Triclinic ZnAl2SeTe3 from first principles

The starting structure is a calculated one from the Open Quantum Materials Database.

Method
We optimised the atoms and lattice with plane-wave PBEsol in VASP. For comparison we relaxed it with the hybrid HSE06 (VASP) and the machine-learned potential PET-OMat-S.

Computing times, on virtual CPUs of a shared Intel Xeon server
Method | k-points | One run
PBEsol (VASP) | 5×5×4 | not given
r2SCAN (GPAW) | 5×5×4 | 3.2 min on 4 CPUs
HSEsol (VASP) | 3×3×2 | not given
HSE06 (VASP) | 3×3×2 | not given
PET-OMat-S | n/a | under 1 s on 1 CPU
One run is the wall time to compute the 7-atom cell from scratch, at fixed geometry with those k-points, plus any analysis of its bands, orbitals and charges, which differs between methods. Semilocal runs correct the energies, forces and stresses of HSEsol (VASP) and HSE06 (VASP) for a coarse k-mesh, and a single run's time leaves them out.

Spin-orbit coupling is left out of the properties listed below, though the crystal holds Te. The HSE06 k-mesh is coarse, which can put its gap about 0.05 eV off.

Properties
Band gap (eV): PBEsol gives 1.53, HSE06 gives 2.45
Formation energy (eV/atom): PBEsol gives −0.491, HSE06 gives −0.686, PET-OMat-S gives −0.555
Volume per atom (Å³): PBEsol gives 28.39, HSE06 gives 29.31, PET-OMat-S gives 30.02
Bulk modulus (GPa): PBEsol gives 35, PET-OMat-S gives 31
Harmonic-mean electron mass (m_e): PBEsol gives 0.204, HSE06 gives 0.220
Shear modulus (GPa): PBEsol gives 21, PET-OMat-S gives 20

In PBEsol the gap is indirect; the valence edge is mainly Te p. Local-orbital vdW-DF2 in the program SIESTA disagrees on the volume per atom, giving 32.67 Å³.

Stability
At 0 K, PBEsol finds no imaginary vibration at the zone centre.

Structure
data_ZnAl2SeTe3
_symmetry_space_group_name_H-M 'P1'
_symmetry_Int_Tables_number 1
_cell_length_a 5.87
_cell_length_b 5.873
_cell_length_c 7.07
_cell_angle_alpha 114.45
_cell_angle_beta 113.46
_cell_angle_gamma 90.91
loop_
_atom_site_label
_atom_site_fract_x
_atom_site_fract_y
_atom_site_fract_z
Al1 0.2472 0.721 0.4847
Al2 0.481 0.4819 0.0033
Zn1 0.9999 0.0025 0.0005
Se1 0.3792 0.3626 0.2552
Te1 0.0869 0.5831 0.7275
Te2 0.6238 0.1251 0.726
Te3 0.8616 0.8863 0.2694